Orthorhombic VMoP2 from first principles

VMoP2 was modelled from MoP (P-6m2) by making a 1 + 1 superlattice of Mo and V (11-20) planes.

Structure relaxed by r2SCAN in our DFT code. Relaxed separately: PBEsol (our DFT code).

Computing times, on virtual CPUs of a shared Intel Xeon server
Method | k-points | One run
r2SCAN (our DFT code) | 11×11×6 | 85 s on 1 CPU
PBEsol (our DFT code) | 11×11×6 | 71 s on 1 CPU
OFR2 (VASP) | 11×11×6 | not given
r2SCAN+rVV10 (our DFT code) | 11×11×6 | 58 s on 1 CPU
HSE06 (our DFT code) | 10×10×6 | 2.9 min on 2 CPUs
RPA@r2SCAN (VASP) | n/a | not given
PBEsol+DMFT (w2dynamics) | 12×12×6 | not given
One run is the wall time to compute the 4-atom cell from scratch, at fixed geometry with those k-points, plus any analysis of its bands, orbitals and charges, which differs between methods. The RPA's time for a cell covers about twenty starts of its program, on the primitive cell and several k-meshes, which count as one run. DMFT's k-points and times are for primitive cells, which can have fewer atoms, and one run covers its bands and all the iterations of its loop.

The formation energy's elemental references include orthorhombic P. The plasma energy is the unscreened one, from the bands' slopes on the Fermi surface, which was sampled on a fine grid of its own, and not on the k-mesh. It is not the plasmon's energy, which is shifted by transitions between bands. Among metals that have been measured, Drude fits to optical data mostly come within 10% of such values for simple and noble metals. They are up to about 40% lower for transition metals and their compounds, and lower still for strongly correlated ones. The mean over directions is a root mean square. The resistivity is only the part that phonons cause in a perfect, ordered crystal, by the Boltzmann equation with harmonic phonons and no thermal expansion. In tests, half of 74 compounds measured 1.1 to 2 times r2SCAN's value, or 1.2 to 2.1 times PBEsol's, in part from their defects. A quarter measured more, carbides often several times as much, and a few about a third less than was computed. The mean over directions is the inverse of the mean conductivity, and is near a polycrystal's value.

Orthorhombic, Pmm2 (No. 25), with a = 3.152 Å, b = 3.187 Å, c = 5.512 Å
P 1c (1/2, 0, 0.325), 1d (1/2, 1/2, 0.842)
V 1a (0, 0, 0.999)
Mo 1b (0, 1/2, 0.501)

Formation energy (eV/atom): r2SCAN gives −0.801, PBEsol gives −0.855
Volume per atom (Å³): r2SCAN gives 13.84, PBEsol gives 13.52
Resistivity from phonons at 300 K (mean over directions), in μΩ cm: r2SCAN gives 19.5, PBEsol gives 16.4
Drude plasma energy (mean over directions), in eV: r2SCAN gives 4.03, PBEsol gives 4.14

It has no band gap in r2SCAN, and the states at the Fermi level are mainly V d and Mo d. It has none in HSE06 either. Dynamical mean-field theory (PBEsol+DMFT in w2dynamics; U = 3.2 eV and J = 0.53 eV on Mo d; U = 4.9 eV and J = 0.64 eV on V d; a static U of 2 eV on P p) describes the paramagnet at 600 K. Such results depend on U and J, and some true Mott insulators stay metals. The paramagnet is a Fermi liquid. It has a mass enhancement of 1.2 and no large unscreened d moment.

At 0 K, r2SCAN finds no imaginary vibration in a supercell of 128 atoms. The RPA's numerical error is about 5 meV per atom in a crystal with a clear gap and 15 in one without, or at times three times that, so it doesn't resolve smaller differences. In RPA@r2SCAN (VASP), at the r2SCAN geometry, this crystal's formation energy from the elements is −0.759 eV/atom.